Relaxed structures: ZrSnSSe3

In strained ZrSnSSe3, one Se atom in 12 (site 2 of 3) was replaced by As or Br. All runs used one cell of 24 atoms, in which the atoms and the lattice normal to the strained plane relaxed.

ZrSnSSe3 (P3m1), under -1% of biaxial strain in the (0001) plane, relaxed in PBE+D3(BJ) (VASP):
{"group": "P3m1", "cell": {"a": 3.722, "c": 12.047}, "sites": [["S", "1c", "2/3", "1/3", 0.1236], ["Se", "1b", "1/3", "2/3", 0.3633], ["Se", "1b", "1/3", "2/3", 0.8724], ["Se", "1c", "2/3", "1/3", 0.634], ["Sn", "1a", 0, 0, 0.4986], ["Zr", "1a", 0, 0, 0.0082]]}

As substituting for Se (site 2 of 3) in ZrSnSSe3 (P3m1), under -1% of biaxial strain in the (0001) plane, 1 in 12, relaxed in PBE+D3(BJ) (VASP):
{"group": "P3m1", "cell": {"a": 7.443, "c": 11.759}, "sites": [["As", "1a", 0, 0, 0.8634], ["S", "1c", "2/3", "1/3", 0.1232], ["S", "3d", 0.167, 0.3341, 0.1243], ["Se", "1a", 0, 0, 0.3625], ["Se", "1c", "2/3", "1/3", 0.6386], ["Se", "3d", 0.0007, 0.5003, 0.3625], ["Se", "3d", 0.0016, 0.5008, 0.8671], ["Se", "3d", 0.1655, 0.331, 0.6411], ["Sn", "1b", "1/3", "2/3", 0.5023], ["Sn", "3d", 0.3332, 0.1666, 0.5008], ["Zr", "1b", "1/3", "2/3", 0.0065], ["Zr", "3d", 0.331, 0.1655, 0.0054]]}

Br substituting for Se (site 2 of 3) in ZrSnSSe3 (P3m1), under -1% of biaxial strain in the (0001) plane, 1 in 12, relaxed in PBE+D3(BJ) (VASP):
{"group": "P3m1", "cell": {"a": 7.443, "c": 12.089}, "sites": [["Br", "1a", 0, 0, 0.8689], ["S", "1c", "2/3", "1/3", 0.1305], ["S", "3d", 0.1647, 0.3295, 0.1247], ["Se", "1a", 0, 0, 0.3617], ["Se", "1c", "2/3", "1/3", 0.6319], ["Se", "3d", 0.0002, 0.5001, 0.3615], ["Se", "3d", 0.1671, 0.3342, 0.6315], ["Se", "3d", 0.5009, 0.0018, 0.8744], ["Sn", "1b", "1/3", "2/3", 0.4958], ["Sn", "3d", 0.3334, 0.1667, 0.4964], ["Zr", "1b", "1/3", "2/3", 0.0106], ["Zr", "3d", 0.343, 0.1715, 0.0117]]}
